Relaxed structures: Co2PtNi2Al3

In Co2PtNi2Al3, every Ni atom was replaced by Cu or Ir. Each began in the structure of Co2PtNi2Al3, and the atoms and the lattice relaxed within its symmetry.

Co2PtIr2Al3 (Pmm2), held on the lattice of Co2PtNi2Al3, spin-polarized, relaxed in PBEsol (VASP):
{"group": "Pmm2", "cell": {"a": 2.835, "b": 4.054, "c": 8.234}, "sites": [["Al", "1c", 0.5, 0, 0.2273], ["Al", "1d", 0.5, 0.5, 0.0245], ["Al", "1d", 0.5, 0.5, 0.5069], ["Co", "1a", 0, 0, 0.9993], ["Co", "1b", 0, 0.5, 0.2502], ["Ir", "1a", 0, 0, 0.468], ["Ir", "1b", 0, 0.5, 0.7842], ["Pt", "1c", 0.5, 0, 0.7396]]}
